Relaxed structures from a DFT study of interstitial Mo in HfO2 (Pca21)

They can include metastable forms and reference structures, such as a clean host or a free molecule. Learned potentials proposed many of the starting structures, and made any amorphous part.

A periodic cell (Hf64MoO128, charge +4, atomic moments summing to 1.8 μB), relaxed in r2SCAN:
193
Lattice="0 10.0601 10.1175 0 10.0601 -10.1175 -10.4923 10.0601 0" pbc="T T T"
O -1.088 10.151 -8.799
O -3.819 14.894 -8.849
O -6.436 15.281 -8.844
O -1.9 12.859 -8.358
O -7.078 17.898 -8.257
Hf -5.415 13.898 -7.577
Hf -8.023 16.214 -7.554
Hf -0.259 8.768 -7.466
Hf -2.806 11.24 -7.538
O -9.382 19.987 -6.356
O -1.487 10.196 -6.269
O -4.041 14.902 -6.317
O -6.669 15.269 -6.309
O -0.765 7.823 -5.751
O -3.362 12.223 -5.77
O -5.959 12.91 -5.766
O -0.762 12.884 -5.811
O -8.638 17.298 -5.836
O -3.358 17.283 -5.815
O -5.957 17.924 -5.764
O -8.689 22.336 -5.561
Hf -5.096 11.22 -5.052
Hf -2.467 13.907 -5.051
Hf -2.524 8.847 -5.016
Hf -7.693 13.884 -5.04
Hf -10.323 16.218 -5.03
Hf -5.076 16.241 -5.043
Hf -7.705 18.914 -5.046
Hf -10.449 21.298 -4.966
O -1.204 5.202 -3.784
O -3.876 9.849 -3.778
O -6.492 10.235 -3.776
O -1.26 10.204 -3.763
O -9.074 14.902 -3.792
O -3.852 14.872 -3.782
O -6.451 15.252 -3.796
O -1.236 15.255 -3.789
O -9.11 19.913 -3.826
O -3.848 19.922 -3.782
O -6.471 20.301 -3.832
O -9.1 24.933 -3.789
O -1.89 12.866 -3.301
O -4.539 17.25 -3.251
O -9.775 17.26 -3.259
O -7.157 17.945 -3.279
O -7.158 22.972 -3.255
O -1.918 7.868 -3.226
O -4.533 12.211 -3.233
O -7.152 12.894 -3.227
O -1.933 17.929 -3.248
O -9.838 22.236 -3.164
Hf -8.128 11.18 -2.702
Hf -2.766 11.199 -2.572
Hf -5.39 13.903 -2.56
Hf -8.042 16.297 -2.56
Hf -0.186 3.85 -2.53
Hf -2.792 6.195 -2.51
Hf -5.442 8.848 -2.515
Hf -0.158 8.879 -2.522
Hf -0.17 13.896 -2.507
Hf -2.808 16.253 -2.532
Hf -5.407 18.958 -2.529
Hf -8.045 21.281 -2.534
O -1.404 5.213 -1.261
O -6.902 10.17 -1.266
O -9.277 14.927 -1.273
O -6.607 15.308 -1.306
O -1.397 15.3 -1.268
O -9.263 19.906 -1.275
O -4.05 19.919 -1.25
O -6.652 20.304 -1.287
O -9.276 24.944 -1.267
O -4.013 9.851 -1.248
O -1.398 10.25 -1.246
O -4.041 14.877 -1.249
O -1.489 20.317 -1.202
O -3.189 12.321 -0.816
O -8.577 12.368 -0.775
O -8.619 27.291 -0.828
O -0.686 2.854 -0.735
O -3.319 7.197 -0.721
O -5.971 7.858 -0.723
O -0.665 7.883 -0.726
O -0.662 12.953 -0.685
O -8.542 17.226 -0.708
O -3.315 17.247 -0.721
O -5.937 17.942 -0.73
O -0.716 17.942 -0.729
O -8.541 22.277 -0.721
O -3.34 22.308 -0.739
O -5.945 22.979 -0.706
O -5.97 12.8 -0.629
Hf -7.728 14.222 -0.054
Hf -2.455 3.848 0.001
Hf -5.045 6.163 0.005
Hf -2.373 8.832 0.019
Hf -10.432 11.233 0.04
Hf -2.381 13.991 0.018
Hf -10.333 16.28 0.02
Hf -5.029 16.302 0.003
Hf -7.678 18.947 -0.005
Hf -2.455 18.927 0.023
Hf -10.287 21.293 0.002
Hf -5.062 21.293 0.011
Hf -7.694 23.962 0.009
Hf -10.325 26.313 -0.03
Hf -7.704 8.585 0.123
Hf -4.578 11.273 0.108
Mo -7.246 11.433 0.238
O -6.093 10.116 1.126
O -8.669 10.192 1.113
O -1.2 5.197 1.268
O -3.578 9.943 1.329
O -1.093 10.25 1.313
O -9.057 14.929 1.278
O -3.809 14.907 1.281
O -6.448 15.238 1.252
O -1.173 15.312 1.281
O -9.027 19.933 1.257
O -3.778 19.944 1.286
O -6.423 20.294 1.259
O -9.074 25.015 1.269
O -9.636 27.529 1.634
O -7.166 12.768 1.677
O -4.483 7.226 1.766
O -1.857 7.842 1.788
O -1.876 12.932 1.784
O -9.763 17.258 1.807
O -4.525 17.26 1.805
O -7.145 17.932 1.809
O -1.914 17.896 1.831
O -9.744 22.311 1.803
O -4.535 22.287 1.824
O -7.156 22.985 1.82
O -9.791 12.261 1.869
O -4.423 12.285 1.867
Hf -2.78 6.192 2.534
Hf -0.133 8.869 2.541
Hf -0.152 13.902 2.529
Hf -5.409 18.945 2.531
Hf -8.024 21.288 2.528
Hf -0.204 3.864 2.554
Hf -5.317 8.827 2.612
Hf -2.653 11.285 2.649
Hf -5.365 13.951 2.552
Hf -2.796 16.239 2.561
Hf -8.043 16.304 2.574
Hf -8.175 11.352 2.906
O -6.707 10.181 3.726
O -1.428 5.202 3.802
O -4.032 9.9 3.821
O -1.393 10.201 3.845
O -9.283 14.878 3.8
O -4.052 14.871 3.811
O -6.638 15.259 3.78
O -1.413 15.252 3.81
O -9.271 19.922 3.778
O -4.069 19.914 3.816
O -6.659 20.297 3.798
O -9.282 24.956 3.799
O -6.084 12.813 4.196
O -0.717 7.858 4.345
O -0.746 12.856 4.28
O -3.352 17.231 4.344
O -5.964 17.922 4.321
O -3.345 12.246 4.393
O -8.585 17.237 4.351
O -8.579 22.266 4.365
Hf -7.688 18.916 5.035
Hf -10.341 21.262 5.039
Hf -2.454 8.854 5.098
Hf -5.076 11.236 5.075
Hf -2.448 13.915 5.098
Hf -7.686 13.975 5.107
Hf -10.351 16.25 5.078
Hf -5.077 16.268 5.077
O -3.834 14.911 6.33
O -6.459 15.258 6.315
O -9.114 19.873 6.27
O -1.217 10.249 6.362
O -4.551 12.235 6.849
O -7.152 17.918 6.842
O -9.791 22.307 6.815
O -1.91 12.914 6.88
O -9.8 17.245 6.863
O -4.546 17.275 6.87
Hf -0.194 8.867 7.608
Hf -2.807 11.223 7.599
Hf -5.419 13.897 7.62
Hf -8.049 16.228 7.553
O -6.662 15.274 8.85
O -9.436 20.086 8.797
O -4.029 14.893 8.857

A periodic cell (Hf64MoO128, charge +2), relaxed in r2SCAN:
193
Lattice="0 10.0601 10.1175 0 10.0601 -10.1175 -10.4923 10.0601 0" pbc="T T T"
O -6.446 15.271 -8.859
O -1.183 10.229 -8.832
O -3.824 14.904 -8.841
O -1.882 12.885 -8.341
O -7.106 17.88 -8.273
Hf -0.184 8.865 -7.552
Hf -2.799 11.241 -7.566
Hf -5.412 13.912 -7.584
Hf -8.044 16.223 -7.569
O -1.433 10.238 -6.307
O -4.028 14.904 -6.32
O -6.655 15.275 -6.329
O -9.318 19.953 -6.289
O -6.652 20.245 -6.267
O -0.714 7.876 -5.791
O -3.337 12.236 -5.774
O -5.949 12.916 -5.796
O -0.725 12.909 -5.804
O -8.578 17.263 -5.785
O -3.321 17.273 -5.779
O -5.94 17.926 -5.746
O -8.635 22.339 -5.707
Hf -5.08 11.241 -5.055
Hf -7.697 13.92 -5.077
Hf -2.452 13.918 -5.056
Hf -2.466 8.878 -5.048
Hf -10.323 16.257 -5.05
Hf -5.057 16.251 -5.045
Hf -7.696 18.906 -4.998
Hf -10.37 21.31 -5.006
O -1.182 5.208 -3.783
O -3.842 9.872 -3.793
O -1.226 10.243 -3.783
O -6.465 10.252 -3.774
O -9.06 14.916 -3.794
O -3.835 14.892 -3.784
O -6.445 15.285 -3.801
O -1.215 15.281 -3.79
O -9.076 19.949 -3.784
O -3.817 19.943 -3.783
O -6.44 20.314 -3.773
O -9.082 24.965 -3.794
O -1.903 7.883 -3.253
O -7.133 12.926 -3.321
O -1.907 12.907 -3.267
O -9.768 17.301 -3.278
O -7.152 22.982 -3.267
O -4.539 12.237 -3.247
O -4.518 17.272 -3.242
O -7.144 17.963 -3.227
O -1.887 17.957 -3.223
O -9.8 22.292 -3.217
Hf -8.084 11.278 -2.674
Hf -0.148 3.852 -2.513
Hf -2.777 6.209 -2.523
Hf -5.402 8.865 -2.532
Hf -0.161 8.909 -2.523
Hf -2.79 11.231 -2.54
Hf -5.424 13.919 -2.55
Hf -0.175 13.918 -2.513
Hf -8.058 16.304 -2.542
Hf -2.795 16.266 -2.528
Hf -5.393 18.963 -2.509
Hf -8.031 21.303 -2.516
O -1.42 5.237 -1.26
O -4.001 9.842 -1.265
O -1.407 10.271 -1.262
O -4.06 14.89 -1.255
O -9.321 15.036 -1.277
O -6.637 15.32 -1.296
O -1.417 15.295 -1.26
O -9.274 19.944 -1.263
O -4.019 19.936 -1.255
O -6.647 20.32 -1.257
O -9.287 24.967 -1.268
O -9.186 10.076 -1.204
O -6.638 10.249 -1.203
O -8.809 12.582 -1.016
O -0.79 2.876 -0.757
O -3.343 12.271 -0.757
O -8.595 27.315 -0.763
O -3.312 7.197 -0.714
O -5.926 7.844 -0.737
O -0.692 7.916 -0.731
O -6.144 12.805 -0.747
O -0.71 12.933 -0.711
O -8.559 17.291 -0.707
O -3.303 17.258 -0.712
O -5.928 17.966 -0.704
O -0.668 17.983 -0.705
O -8.569 22.302 -0.719
O -3.341 22.303 -0.73
O -5.95 22.98 -0.725
Hf -2.47 3.875 -0.004
Hf -5.045 6.173 0.011
Hf -2.424 8.882 0.005
Hf -4.928 11.206 0.031
Hf -10.44 11.298 0.029
Hf -2.442 13.935 0.005
Hf -7.74 14.139 -0.048
Hf -10.346 16.318 0.024
Hf -5.047 16.297 0.01
Hf -2.444 18.945 0.013
Hf -7.684 18.966 0.01
Hf -10.31 21.305 0.005
Hf -5.065 21.301 0.008
Hf -7.691 23.976 0.003
Hf -10.328 26.319 -0.002
Hf -7.625 8.698 0.085
Mo -7.675 11.398 0.162
O -1.205 5.214 1.269
O -3.758 9.887 1.284
O -8.929 9.967 1.284
O -6.34 10.168 1.294
O -1.179 10.254 1.273
O -9.076 14.944 1.276
O -3.824 14.912 1.268
O -6.453 15.273 1.253
O -1.203 15.292 1.269
O -9.062 19.943 1.264
O -3.809 19.939 1.272
O -6.435 20.315 1.276
O -9.082 24.976 1.258
O -9.727 12.288 1.744
O -7.154 12.804 1.663
O -4.509 7.204 1.806
O -1.888 7.873 1.797
O -4.502 12.257 1.791
O -1.91 12.923 1.791
O -9.776 17.282 1.826
O -4.527 17.27 1.814
O -1.903 17.94 1.816
O -7.152 17.954 1.82
O -9.775 22.3 1.811
O -4.525 22.301 1.809
O -7.157 22.982 1.806
O -9.733 27.382 1.767
Hf -0.172 3.869 2.533
Hf -2.777 6.206 2.54
Hf -0.161 8.896 2.534
Hf -5.397 13.923 2.521
Hf -0.175 13.91 2.523
Hf -2.789 16.264 2.54
Hf -5.41 18.955 2.537
Hf -8.028 21.298 2.531
Hf -5.362 8.843 2.595
Hf -2.76 11.252 2.557
Hf -8.041 16.301 2.56
Hf -8.036 11.218 2.784
O -1.408 5.217 3.797
O -4.029 9.886 3.812
O -1.415 10.238 3.801
O -9.283 14.906 3.797
O -4.05 14.888 3.788
O -6.653 15.262 3.776
O -1.417 15.277 3.802
O -9.273 19.923 3.792
O -4.044 19.934 3.803
O -6.657 20.305 3.806
O -9.292 24.961 3.791
O -6.019 12.849 4.242
O -0.702 7.888 4.345
O -3.343 12.25 4.342
O -0.73 12.899 4.295
O -3.329 17.256 4.338
O -5.954 17.939 4.34
O -8.572 22.289 4.327
O -8.569 17.255 4.359
Hf -10.338 21.288 5.018
Hf -2.436 8.883 5.084
Hf -5.063 11.237 5.083
Hf -2.442 13.916 5.074
Hf -7.69 13.956 5.078
Hf -10.33 16.268 5.07
Hf -5.063 16.264 5.058
Hf -7.686 18.937 5.061
O -1.193 10.249 6.332
O -3.82 14.917 6.322
O -6.448 15.278 6.31
O -9.093 19.914 6.322
O -9.787 22.321 6.745
O -4.528 12.251 6.854
O -1.898 12.92 6.858
O -9.783 17.273 6.873
O -4.53 17.275 6.859
O -7.15 17.946 6.872
Hf -0.161 8.894 7.608
Hf -2.787 11.25 7.596
Hf -5.418 13.918 7.598
Hf -8.041 16.256 7.576
O -6.661 15.277 8.843
O -1.407 10.255 8.861
O -4.033 14.899 8.852

A periodic cell (Hf64MoO128), relaxed in r2SCAN:
193
Lattice="0 10.0601 10.1175 0 10.0601 -10.1175 -10.4923 10.0601 0" pbc="T T T"
O -6.434 15.267 -8.858
O -1.117 10.211 -8.841
O -3.817 14.887 -8.845
O -1.923 12.917 -8.305
O -7.098 17.873 -8.277
Hf -2.786 11.247 -7.567
Hf -5.403 13.909 -7.588
Hf -8.027 16.237 -7.568
Hf -0.198 8.838 -7.529
O -1.441 10.237 -6.303
O -4.031 14.907 -6.321
O -6.653 15.273 -6.319
O -9.333 19.959 -6.319
O -0.715 7.866 -5.777
O -3.325 12.237 -5.779
O -5.939 12.914 -5.794
O -0.72 12.923 -5.77
O -8.586 17.284 -5.8
O -3.339 17.282 -5.803
O -5.946 17.937 -5.746
O -8.625 22.335 -5.642
Hf -5.075 11.234 -5.057
Hf -7.686 18.945 -5.058
Hf -2.47 8.878 -5.041
Hf -7.682 13.896 -5.049
Hf -2.451 13.919 -5.047
Hf -10.306 16.248 -5.037
Hf -5.066 16.249 -5.042
Hf -10.365 21.31 -5.009
O -1.166 5.195 -3.776
O -3.829 9.866 -3.789
O -6.436 10.227 -3.832
O -1.218 10.235 -3.782
O -9.043 14.909 -3.785
O -3.825 14.901 -3.791
O -6.438 15.267 -3.794
O -1.205 15.276 -3.79
O -9.075 19.934 -3.806
O -3.831 19.926 -3.784
O -6.45 20.317 -3.818
O -9.07 24.956 -3.791
O -1.895 7.875 -3.252
O -4.516 12.233 -3.259
O -7.122 12.884 -3.296
O -1.893 12.904 -3.268
O -9.765 17.282 -3.268
O -1.923 17.94 -3.254
O -7.153 17.963 -3.258
O -4.534 17.262 -3.245
O -9.805 22.269 -3.193
O -7.157 22.984 -3.241
Hf -8.093 11.227 -2.571
Hf -0.13 3.828 -2.491
Hf -2.773 6.203 -2.516
Hf -5.423 8.877 -2.528
Hf -0.15 8.895 -2.53
Hf -2.78 11.229 -2.539
Hf -5.422 13.895 -2.522
Hf -0.162 13.913 -2.519
Hf -8.032 16.292 -2.526
Hf -2.796 16.263 -2.527
Hf -5.404 18.96 -2.534
Hf -8.03 21.294 -2.534
O -6.815 10.052 -1.375
O -1.416 5.215 -1.254
O -1.393 10.262 -1.259
O -4.035 14.904 -1.262
O -9.317 15.019 -1.272
O -6.637 15.297 -1.286
O -1.398 15.292 -1.27
O -9.263 19.934 -1.276
O -4.036 19.926 -1.259
O -6.643 20.314 -1.284
O -9.274 24.95 -1.266
O -4.012 9.855 -1.248
O -8.722 12.519 -1.015
O -5.93 7.787 -0.777
O -3.231 12.303 -0.787
O -8.595 27.296 -0.78
O -0.728 2.858 -0.705
O -3.295 7.191 -0.715
O -0.677 7.903 -0.737
O -5.957 12.868 -0.718
O -0.662 12.949 -0.702
O -8.551 17.288 -0.711
O -3.31 17.264 -0.72
O -0.706 17.938 -0.728
O -5.931 17.954 -0.728
O -8.538 22.286 -0.72
O -3.329 22.298 -0.726
O -5.934 22.976 -0.714
Hf -2.448 3.85 0.002
Hf -5.042 6.164 -0.001
Hf -7.635 8.713 0.046
Hf -2.406 8.875 0.008
Hf -10.304 11.259 0.029
Hf -2.411 13.957 0
Hf -7.739 14.062 0.01
Hf -10.334 16.297 0.015
Hf -5.052 16.282 -0.006
Hf -2.431 18.945 0.008
Hf -7.672 18.961 -0.003
Hf -10.29 21.305 -0.005
Hf -5.051 21.296 0.001
Hf -7.684 23.97 0.001
Hf -10.314 26.321 -0.015
Hf -4.794 11.269 0.13
Mo -7.313 11.453 0.191
O -8.815 10.029 1.199
O -6.132 10.013 1.159
O -1.212 5.225 1.268
O -3.619 9.902 1.339
O -1.109 10.247 1.277
O -9.102 14.929 1.284
O -3.819 14.907 1.268
O -6.447 15.324 1.263
O -1.186 15.305 1.274
O -9.029 19.947 1.25
O -3.78 19.948 1.269
O -6.414 20.307 1.252
O -9.066 24.981 1.264
O -9.723 27.4 1.746
O -4.486 7.202 1.773
O -1.861 7.86 1.797
O -7.149 12.938 1.823
O -1.881 12.932 1.785
O -9.754 17.28 1.807
O -4.514 17.271 1.802
O -1.906 17.938 1.828
O -7.145 17.963 1.815
O -9.755 22.311 1.799
O -4.531 22.288 1.815
O -7.144 22.981 1.804
O -9.834 12.263 1.866
O -4.457 12.269 1.894
Hf -2.776 6.2 2.527
Hf -0.136 8.884 2.533
Hf -0.153 13.917 2.528
Hf -5.405 13.955 2.539
Hf -8.031 16.295 2.545
Hf -2.786 16.257 2.545
Hf -5.396 18.95 2.526
Hf -8.016 21.298 2.519
Hf -0.19 3.888 2.552
Hf -5.328 8.836 2.585
Hf -2.693 11.27 2.602
Hf -8.124 11.308 2.71
O -1.415 5.225 3.805
O -4.014 9.892 3.823
O -6.661 10.233 3.755
O -1.385 10.22 3.809
O -9.275 14.909 3.803
O -4.027 14.901 3.804
O -6.642 15.286 3.787
O -1.403 15.275 3.808
O -9.255 19.928 3.773
O -4.04 19.932 3.801
O -6.644 20.31 3.774
O -9.282 24.961 3.804
O -0.7 7.88 4.345
O -5.965 12.907 4.322
O -0.723 12.885 4.287
O -8.568 17.262 4.339
O -3.322 17.26 4.337
O -5.935 17.938 4.315
O -8.566 22.292 4.312
O -3.303 12.233 4.398
Hf -7.672 18.946 5.045
Hf -10.311 21.281 5.03
Hf -2.443 8.878 5.077
Hf -5.062 11.244 5.063
Hf -2.424 13.918 5.091
Hf -7.674 13.951 5.08
Hf -10.317 16.271 5.075
Hf -5.057 16.275 5.073
O -1.209 10.252 6.325
O -3.81 14.906 6.329
O -6.432 15.265 6.317
O -9.088 19.9 6.294
O -7.135 17.903 6.809
O -9.807 22.31 6.751
O -4.541 12.227 6.872
O -1.906 12.924 6.893
O -9.784 17.256 6.87
O -4.514 17.267 6.858
Hf -0.174 8.892 7.59
Hf -2.786 11.232 7.595
Hf -5.408 13.904 7.599
Hf -8.027 16.252 7.572
O -4.026 14.892 8.849
O -6.66 15.253 8.841
O -9.39 20.003 8.826
O -1.449 10.248 8.867

A periodic cell (Hf64MoO128, charge +6), relaxed in r2SCAN:
193
Lattice="0 10.0601 10.1175 0 10.0601 -10.1175 -10.4923 10.0601 0" pbc="T T T"
O -3.809 14.888 -8.862
O -1.003 10.125 -8.819
O -6.421 15.3 -8.842
O -1.859 12.828 -8.394
O -6.995 17.921 -8.201
Hf -5.4 13.893 -7.586
Hf -0.224 8.769 -7.455
Hf -2.794 11.247 -7.541
Hf -7.987 16.209 -7.547
O -9.324 20.044 -6.431
O -1.459 10.183 -6.296
O -4.027 14.924 -6.324
O -6.662 15.272 -6.301
O -3.473 17.418 -5.978
O -8.671 17.321 -5.9
O -0.759 7.818 -5.755
O -3.363 12.225 -5.788
O -5.962 12.915 -5.767
O -0.77 12.878 -5.838
O -5.984 17.898 -5.714
O -8.716 22.362 -5.515
Hf -5.095 11.218 -5.058
Hf -2.454 13.901 -5.064
Hf -7.73 18.915 -5.061
Hf -2.52 8.85 -5.029
Hf -7.695 13.876 -5.038
Hf -10.304 16.22 -5.031
Hf -5.071 16.216 -5.039
Hf -10.45 21.294 -4.994
O -9.13 19.906 -3.863
O -1.192 5.211 -3.796
O -3.884 9.835 -3.776
O -6.495 10.247 -3.755
O -1.269 10.207 -3.793
O -9.06 14.904 -3.787
O -3.845 14.878 -3.797
O -6.438 15.255 -3.798
O -1.239 15.253 -3.802
O -3.871 19.925 -3.79
O -6.503 20.296 -3.847
O -9.106 24.935 -3.791
O -1.909 7.867 -3.252
O -4.516 12.222 -3.271
O -1.873 12.859 -3.334
O -9.75 17.258 -3.277
O -4.515 17.254 -3.288
O -7.162 17.937 -3.292
O -1.933 17.93 -3.285
O -7.139 22.962 -3.29
O -7.143 12.894 -3.215
O -9.84 22.218 -3.165
Hf -8.167 11.192 -2.737
Hf -0.155 8.884 -2.552
Hf -2.76 11.195 -2.607
Hf -5.353 13.917 -2.608
Hf -0.187 3.862 -2.538
Hf -2.782 6.211 -2.505
Hf -5.429 8.836 -2.51
Hf -0.158 13.884 -2.522
Hf -8.025 16.292 -2.542
Hf -2.795 16.27 -2.539
Hf -5.406 18.952 -2.544
Hf -8.045 21.279 -2.545
O -1.407 5.205 -1.272
O -6.972 10.123 -1.263
O -1.402 10.249 -1.272
O -9.298 14.915 -1.259
O -4.042 14.885 -1.265
O -6.617 15.178 -1.294
O -1.368 15.327 -1.292
O -9.251 19.892 -1.296
O -4.043 19.907 -1.257
O -6.638 20.293 -1.3
O -9.262 24.945 -1.278
O -4.024 9.874 -1.215
O -1.489 20.324 -1.217
O -3.136 12.395 -0.893
O -8.626 27.292 -0.885
O -0.649 2.853 -0.752
O -3.325 7.216 -0.755
O -0.654 7.862 -0.785
O -8.47 12.315 -0.755
O -5.942 17.896 -0.782
O -0.715 17.939 -0.772
O -3.325 22.306 -0.756
O -6.015 7.874 -0.701
O -5.848 12.524 -0.683
O -0.634 12.971 -0.702
O -8.525 17.2 -0.707
O -3.306 17.244 -0.729
O -8.512 22.281 -0.748
O -5.934 22.987 -0.703
Hf -10.307 26.322 -0.071
Hf -2.447 3.841 -0.014
Hf -5.037 6.171 -0.016
Hf -2.31 8.807 0.026
Hf -10.401 11.257 0.043
Hf -2.341 14.045 -0.011
Hf -7.812 14.204 -0.013
Hf -10.341 16.29 0.023
Hf -5.022 16.295 -0.001
Hf -7.66 18.942 -0.02
Hf -2.43 18.927 0.009
Hf -10.259 21.295 -0.022
Hf -5.043 21.294 -0.006
Hf -7.686 23.964 0.001
Mo -7.045 11.354 0.134
Hf -7.76 8.492 0.209
Hf -4.254 11.283 0.226
O -8.472 10.344 1.018
O -5.959 10.212 1.089
O -0.967 10.161 1.238
O -6.446 15.199 1.243
O -8.948 19.95 1.246
O -6.379 20.287 1.25
O -1.19 5.173 1.253
O -3.784 14.917 1.272
O -9.065 14.951 1.299
O -1.139 15.324 1.269
O -3.732 19.95 1.282
O -9.061 25.066 1.264
O -3.389 9.982 1.421
O -7.127 12.707 1.526
O -9.498 27.681 1.502
O -4.438 7.245 1.688
O -1.791 7.781 1.732
O -1.857 12.918 1.692
O -9.721 17.269 1.783
O -4.497 17.266 1.786
O -7.104 17.919 1.785
O -1.853 17.879 1.81
O -9.713 22.329 1.77
O -4.514 22.292 1.811
O -7.139 23 1.815
O -9.711 12.285 1.877
O -4.387 12.334 1.938
Hf -2.766 6.18 2.495
Hf -0.101 8.855 2.524
Hf -0.136 13.903 2.491
Hf -5.385 18.949 2.521
Hf -7.996 21.295 2.513
Hf -0.198 3.857 2.551
Hf -5.349 13.993 2.561
Hf -8.027 16.327 2.58
Hf -2.777 16.257 2.554
Hf -5.208 8.725 2.76
Hf -2.586 11.444 2.847
Hf -8.055 11.467 2.985
O -6.679 10.13 3.69
O -1.435 5.206 3.79
O -1.374 10.152 3.822
O -9.273 14.883 3.799
O -4.05 14.891 3.814
O -1.393 15.234 3.801
O -6.62 15.262 3.79
O -9.256 19.924 3.76
O -4.053 19.913 3.815
O -6.647 20.306 3.799
O -9.276 24.942 3.794
O -4.022 10 3.852
O -6.239 12.729 4.051
O -0.894 12.729 4.125
O -0.752 7.83 4.327
O -8.585 17.247 4.342
O -3.347 17.234 4.333
O -5.96 17.928 4.305
O -8.61 22.28 4.354
O -3.439 12.339 4.464
Hf -7.674 18.921 5.031
Hf -10.339 21.242 5.005
Hf -2.455 8.859 5.086
Hf -5.122 11.25 5.099
Hf -7.698 14.005 5.121
Hf -2.45 13.976 5.129
Hf -10.359 16.253 5.072
Hf -5.079 16.289 5.08
O -9.131 19.874 6.246
O -1.232 10.26 6.335
O -3.835 14.928 6.332
O -6.455 15.26 6.313
O -9.796 17.254 6.839
O -7.134 17.921 6.825
O -9.795 22.323 6.774
O -4.57 12.23 6.867
O -1.902 12.921 6.861
O -4.546 17.277 6.873
Hf -8.042 16.234 7.531
Hf -0.199 8.875 7.589
Hf -2.809 11.22 7.59
Hf -5.415 13.901 7.635
O -6.659 15.281 8.845
O -9.455 20.11 8.778
O -4.02 14.898 8.85
